Crystal record: Sn2HfGeO6 (R3)

Sn2HfGeO6 was modelled from Sn2HfSiO6 (R3; itself made from SnHfO3 by substitution) by replacing Si by Ge.

Method
We optimised the atoms and lattice with plane-wave r2SCAN+rVV10 in VASP, keeping the symmetry. We then ran the hybrid HSE06 (VASP) and TM (VASP) on the result. For comparison we relaxed it with rev-vdW-DF2 (VASP).

Computing times, on virtual CPUs of a shared Intel Xeon server
Method | k-points | One run
r2SCAN+rVV10 (VASP) | 6×6×6 | 4.3 min on 2 CPUs
rev-vdW-DF2 (VASP) | 6×6×6 | 2.7 min on 4 CPUs
SCAN (VASP) | 6×6×6 | 8.8 min on 1 CPU
TM (VASP) | 6×6×6 | 6.9 min on 1 CPU
HSE12 (VASP) | 3×3×3 | 8.8 min on 8 CPUs
HSE06 (VASP) | 3×3×3 | 8.7 min on 8 CPUs
One run is the wall time to compute the 10-atom cell from scratch, at fixed geometry with those k-points, plus any analysis of its bands, orbitals and charges, which differs between methods. Semilocal runs correct the energies, forces and stresses of HSE12 (VASP) and HSE06 (VASP) for a coarse k-mesh, and a single run's time leaves them out.

TM is Tao and Mo's meta-GGA, which comes from an expansion of the density matrix. TM typically makes a semiconductor's gap 1.0 eV too narrow. The HSE06 k-mesh is coarse, which can put its gap about 0.05 eV off.

Structure
data_Sn2HfGeO6
_symmetry_space_group_name_H-M 'R3'
_symmetry_Int_Tables_number 146
_cell_length_a 5.152
_cell_length_b 5.152
_cell_length_c 20.493
_cell_angle_alpha 90
_cell_angle_beta 90
_cell_angle_gamma 120
loop_
_atom_site_label
_atom_site_fract_x
_atom_site_fract_y
_atom_site_fract_z
O1 0.0241 0.3652 0.0522
O2 0.3019 0.3113 0.2809
Ge1 0 0 0.333
Sn1 0 0 0.1079
Sn2 0 0 0.8926
Hf1 0 0 0.6673

Hf has 6 O at 2.06 Å; Sn has 3 O at 2.14 to 2.15 Å; Ge has 6 O at 1.91 Å.

Properties
Property | Method and value
Band gap (eV) | r2SCAN+rVV10 gives 2.28, HSE06 gives 2.87, rev-vdW-DF2 gives 2.19, TM gives 2.01
Formation energy (eV/atom) | r2SCAN+rVV10 gives −2.260, rev-vdW-DF2 gives −2.185
Volume per atom (Å³) | r2SCAN+rVV10 gives 15.70, rev-vdW-DF2 gives 16.18
Harmonic-mean electron mass (m_e) | r2SCAN+rVV10 gives 0.893, rev-vdW-DF2 gives 0.930, TM gives 0.901
Harmonic-mean hole mass (m_e) | r2SCAN+rVV10 gives 0.47, rev-vdW-DF2 gives 0.52, TM gives 0.48

In r2SCAN+rVV10 the gap is indirect; the valence edge is mainly Sn s and O p.